La2BiAlO6 (P4/mmm)

La2BiAlO6 was derived from La2FeAlO6 (P4/mmm; itself made from LaAlO3 by substitution) by replacing Fe by Bi.

How was it computed?
The DFT code relaxed the cell in PBE, with the DFT code's soft PAW datasets, plane waves to 420 eV, Gaussian smearing of 0.1 eV. A copy was also relaxed with the machine-learned potential PET-OMat-S and r2SCAN.

Computing times, on virtual CPUs of a shared Intel Xeon (Granite Rapids) server
Method | k-points | One run
PBE | 8×8×4 | 71 s on 1 CPU
r2SCAN | 8×8×4 | 47 s on 1 CPU
HSE06 | 4×4×2 | 3.8 min on 1 CPU
PET-OMat-S | n/a | under 1 s on 1 CPU
One run is the wall time to compute the 10-atom cell from scratch, at fixed geometry with those k-points, plus any analysis of its bands, orbitals and charges, which differs between methods.

A machine-learned potential finds that this structure, once disturbed, distorts and gains at least 378 meV per atom. The density of states is a broadened average over interpolated bands, and can be 20% or more from the value at the Fermi level itself.

Where are the atoms?
The crystal is tetragonal (P4/mmm). Its primitive cell in extended XYZ format, in Å:
10
Lattice="4.211 0 0 0 4.211 0 0 0 8.1483" pbc="T T T"
O 2.106 0 0
O 0 2.106 0
O 0 0 2.296
O 2.106 0 4.074
O 0 2.106 4.074
O 0 0 5.852
Al 0 0 4.074
Bi 0 0 0
La 2.106 2.106 2.295
La 2.106 2.106 5.853

What does the calculation predict?
Property | Method and value
Formation energy (eV/atom) | PBE gives −2.301, r2SCAN gives −2.547
Volume per atom (Å³) | PBE gives 14.45, PET-OMat-S gives 14.49, r2SCAN gives 14.09
Density of states at E_F (states/eV per atom) | PBE gives 0.30, r2SCAN gives 0.24
Highest phonon at Γ (cm⁻¹) | PBE gives 762, PET-OMat-S gives 773

It has no band gap in PBE, and the states at the Fermi level are mainly La f. With 10×10×5 k-points in place of 8×8×4, PBE gives a density of states at E_F of 0.33 states/eV per atom.

What is known of its stability?
At 0 K, PBE finds it unstable, with imaginary vibration at the zone centre (down to 258i cm⁻¹).